Relaxed structures: IrGaS

In IrGaS, every Ga atom was replaced by Al or In. Each began in the structure of IrGaS, and the atoms and the lattice relaxed within its symmetry.

IrGaS (Pmn21), relaxed in PBEsol (VASP):
{"group": "Pmn2_1", "cell": {"a": 2.886, "b": 5.439, "c": 6.1}, "sites": [["Ga", "2a", 0, 0.077, 0.9997], ["Ir", "2a", 0, 0.2816, 0.3573], ["S", "2a", 0, 0.4185, 0.7335]]}

IrAlS (Pmn21), relaxed in PBEsol (VASP):
{"group": "Pmn2_1", "cell": {"a": 2.888, "b": 5.432, "c": 6.104}, "sites": [["Al", "2a", 0, 0.0803, 0.9961], ["Ir", "2a", 0, 0.2756, 0.3565], ["S", "2a", 0, 0.4184, 0.7379]]}

IrInS (Pmn21), relaxed in PBEsol (VASP):
{"group": "Pmn2_1", "cell": {"a": 2.991, "b": 5.728, "c": 6.315}, "sites": [["In", "2a", 0, 0.0722, 0.0009], ["Ir", "2a", 0, 0.3027, 0.3622], ["S", "2a", 0, 0.4294, 0.7273]]}

IrAlS (Pmn21), held on the lattice of IrGaS, relaxed in r2SCAN (our DFT code):
{"group": "Pmn2_1", "cell": {"a": 2.924, "b": 5.437, "c": 6.151}, "sites": [["Al", "2a", 0, 0.0819, 0.9948], ["Ir", "2a", 0, 0.2716, 0.3534], ["S", "2a", 0, 0.4229, 0.7422]]}

IrAlS (Pmn21), held on the lattice of IrGaS, relaxed in PBEsol (VASP):
{"group": "Pmn2_1", "cell": {"a": 2.886, "b": 5.44, "c": 6.1}, "sites": [["Al", "2a", 0, 0.0802, 0.996], ["Ir", "2a", 0, 0.2755, 0.3565], ["S", "2a", 0, 0.4186, 0.738]]}
